PtPdSi2 (P21/m)

The starting structure is that of PtSi (Pnma), with half of the Pt replaced by Pd in one ordered arrangement.

How was it computed?
PBEsol: plane-wave DFT (Quantum ESPRESSO), gave the structure
PET-OMat-S: machine-learned potential, relaxed for itself

Computing times, on virtual CPUs of a shared server
Method | k-points | One run
PBEsol (Quantum ESPRESSO) | 6×10×6 | 2.5 min on 8 CPUs
LAK (VASP) | 6×10×6 | not given
PET-OMat-S | n/a | under 1 s on 1 CPU
One run is the wall time to compute the 8-atom cell from scratch, at fixed geometry with those k-points, plus any analysis of its bands, orbitals and charges, which differs between methods.

The density of states is a broadened average over interpolated bands, and can be 20% or more from the value at the Fermi level itself. The k-mesh alone can make changes of about 3% in the density of states, so its trend here is hardly resolved.

Where are the atoms?
{"space_group": "P21/m (No. 11)", "abc_angstrom": [5.571, 3.53, 5.983], "angles": [90, 90.13, 90], "sites": [["Si", "2e", 0.3231, 0.25, 0.0804], ["Si", "2e", 0.8202, 0.25, 0.4208], ["Pd", "2e", 0.0022, 0.75, 0.189], ["Pt", "2e", 0.4976, 0.25, 0.6936]]}

What does the calculation predict?
Property | Method and value
Formation energy (eV/atom) | PBEsol gives −0.690, PET-OMat-S gives −0.605
Volume per atom (Å³) | PBEsol gives 14.71, PET-OMat-S gives 15.21
Bulk modulus (GPa) | PET-OMat-S gives 157
Density of states at E_F (states/eV per atom) | PBEsol gives 0.24

It has no band gap in PBEsol.

What is known of its stability?
At 0 K, PET-OMat-S finds no imaginary vibration in a supercell of 64 atoms.